Relaxed structures: TaVO5

In TaVO5, every O atom was replaced by S or Se. Each began in the structure of TaVO5, and the atoms and the lattice relaxed within its symmetry.

TaVSe5 (I4mm), spin-polarized, unstable to distortion according to a learned potential, relaxed in PBE (VASP):
{"group": "I4mm", "cell": {"a": 6.666, "c": 11.915}, "sites": [["Se", "2a", 0, 0, 0.996], ["Se", "8c", 0.2467, 0.2467, 0.7524], ["Ta", "2a", 0, 0, 0.195], ["V", "2a", 0, 0, 0.7992]]}
